Relaxed structures: La6SnBi

In La6SnBi, one Sn atom in 4 was replaced by Mg, Ga or In. All runs used one cell of 32 atoms, in which the atoms and the lattice relaxed.

La6SnBi (P4/mmm), relaxed in r2SCAN:
{"group": "P4/mmm", "cell": {"a": 5.055, "c": 10.115}, "sites": [["Bi", "1d", 0.5, 0.5, 0.5], ["La", "1a", 0, 0, 0], ["La", "1b", 0, 0, 0.5], ["La", "4i", 0, 0.5, 0.2461], ["Sn", "1c", 0.5, 0.5, 0]]}

La6SnBi (P4/mmm), relaxed in PBEsol:
{"group": "P4/mmm", "cell": {"a": 4.959, "c": 9.921}, "sites": [["Bi", "1d", 0.5, 0.5, 0.5], ["La", "1a", 0, 0, 0], ["La", "1b", 0, 0, 0.5], ["La", "4i", 0, 0.5, 0.2467], ["Sn", "1c", 0.5, 0.5, 0]]}

La6SnBi (P4/mmm), relaxed in HSE06:
{"group": "P4/mmm", "cell": {"a": 5.061, "c": 10.131}, "sites": [["Bi", "1d", 0.5, 0.5, 0.5], ["La", "1a", 0, 0, 0], ["La", "1b", 0, 0, 0.5], ["La", "4i", 0, 0.5, 0.2465], ["Sn", "1c", 0.5, 0.5, 0]]}

Mg substituting for Sn in La6SnBi (P4/mmm), 1 in 4, relaxed in r2SCAN:
{"group": "I4/mmm", "cell": {"a": 10.132, "c": 20.29}, "sites": [["Bi", "4d", 0, 0.5, 0.25], ["Bi", "4e", 0, 0, 0.2492], ["La", "8f", 0.25, 0.25, 0.25], ["La", "8h", 0.2444, 0.2444, 0], ["La", "16n", 0, 0.2546, 0.3739], ["La", "16n", 0, 0.2554, 0.1224], ["Mg", "2b", 0, 0, 0.5], ["Sn", "2a", 0, 0, 0], ["Sn", "4c", 0, 0.5, 0]]}

Mg substituting for Sn in La6SnBi (P4/mmm), 1 in 4, relaxed in PBEsol:
{"group": "I4/mmm", "cell": {"a": 9.941, "c": 19.869}, "sites": [["Bi", "4d", 0, 0.5, 0.25], ["Bi", "4e", 0, 0, 0.2501], ["La", "8f", 0.25, 0.25, 0.25], ["La", "8h", 0.2451, 0.2451, 0], ["La", "16n", 0, 0.253, 0.123], ["La", "16n", 0, 0.2549, 0.3738], ["Mg", "2b", 0, 0, 0.5], ["Sn", "2a", 0, 0, 0], ["Sn", "4c", 0, 0.5, 0]]}

Mg substituting for Sn in La6SnBi (P4/mmm), 1 in 4, relaxed in HSE06:
{"group": "I4/mmm", "cell": {"a": 10.153, "c": 20.306}, "sites": [["Bi", "4d", 0, 0.5, 0.25], ["Bi", "4e", 0, 0, 0.2492], ["La", "8f", 0.25, 0.25, 0.25], ["La", "8h", 0.2436, 0.2436, 0], ["La", "16n", 0, 0.2547, 0.3731], ["La", "16n", 0, 0.2557, 0.1228], ["Mg", "2b", 0, 0, 0.5], ["Sn", "2a", 0, 0, 0], ["Sn", "4c", 0, 0.5, 0]]}

Ga substituting for Sn in La6SnBi (P4/mmm), 1 in 4, relaxed in r2SCAN:
{"group": "I4/mmm", "cell": {"a": 10.083, "c": 20.197}, "sites": [["Bi", "4d", 0, 0.5, 0.25], ["Bi", "4e", 0, 0, 0.2493], ["Ga", "2a", 0, 0, 0], ["La", "8f", 0.25, 0.25, 0.25], ["La", "8h", 0.245, 0.245, 0], ["La", "16n", 0, 0.2468, 0.3773], ["La", "16n", 0, 0.2473, 0.1216], ["Sn", "2b", 0, 0, 0.5], ["Sn", "4c", 0, 0.5, 0]]}

Ga substituting for Sn in La6SnBi (P4/mmm), 1 in 4, relaxed in PBEsol:
{"group": "I4/mmm", "cell": {"a": 9.895, "c": 19.798}, "sites": [["Bi", "4d", 0, 0.5, 0.25], ["Bi", "4e", 0, 0, 0.2501], ["Ga", "2b", 0, 0, 0.5], ["La", "8f", 0.25, 0.25, 0.25], ["La", "8h", 0.2472, 0.2472, 0.5], ["La", "16n", 0, 0.2475, 0.3776], ["La", "16n", 0, 0.2495, 0.1228], ["Sn", "2a", 0, 0, 0], ["Sn", "4c", 0, 0.5, 0]]}

Ga substituting for Sn in La6SnBi (P4/mmm), 1 in 4, relaxed in HSE06:
{"group": "I4/mmm", "cell": {"a": 10.1, "c": 20.234}, "sites": [["Bi", "4d", 0, 0.5, 0.25], ["Bi", "4e", 0, 0, 0.2509], ["Ga", "2b", 0, 0, 0.5], ["La", "8f", 0.25, 0.25, 0.25], ["La", "8h", 0.245, 0.245, 0.5], ["La", "16n", 0, 0.2467, 0.123], ["La", "16n", 0, 0.2487, 0.3777], ["Sn", "2a", 0, 0, 0], ["Sn", "4c", 0, 0.5, 0]]}

In substituting for Sn in La6SnBi (P4/mmm), 1 in 4, relaxed in r2SCAN:
{"group": "I4/mmm", "cell": {"a": 10.116, "c": 20.249}, "sites": [["Bi", "4d", 0, 0.5, 0.25], ["Bi", "4e", 0, 0, 0.2508], ["In", "2a", 0, 0, 0], ["La", "8f", 0.25, 0.25, 0.25], ["La", "8h", 0.2473, 0.2473, 0.5], ["La", "16n", 0, 0.2506, 0.1241], ["La", "16n", 0, 0.2531, 0.3775], ["Sn", "2b", 0, 0, 0.5], ["Sn", "4c", 0, 0.5, 0]]}

In substituting for Sn in La6SnBi (P4/mmm), 1 in 4, relaxed in PBEsol:
{"group": "I4/mmm", "cell": {"a": 9.927, "c": 19.848}, "sites": [["Bi", "4d", 0, 0.5, 0.25], ["Bi", "4e", 0, 0, 0.2501], ["In", "2b", 0, 0, 0.5], ["La", "8f", 0.25, 0.25, 0.25], ["La", "8h", 0.2486, 0.2486, 0], ["La", "16n", 0, 0.2513, 0.1231], ["La", "16n", 0, 0.2516, 0.3758], ["Sn", "2a", 0, 0, 0], ["Sn", "4c", 0, 0.5, 0]]}

In substituting for Sn in La6SnBi (P4/mmm), 1 in 4, relaxed in HSE06:
{"group": "I4/mmm", "cell": {"a": 10.133, "c": 20.286}, "sites": [["Bi", "4d", 0, 0.5, 0.25], ["Bi", "4e", 0, 0, 0.2495], ["In", "2b", 0, 0, 0.5], ["La", "8f", 0.25, 0.25, 0.25], ["La", "8h", 0.2473, 0.2473, 0], ["La", "16n", 0, 0.252, 0.3756], ["La", "16n", 0, 0.2537, 0.123], ["Sn", "2a", 0, 0, 0], ["Sn", "4c", 0, 0.5, 0]]}
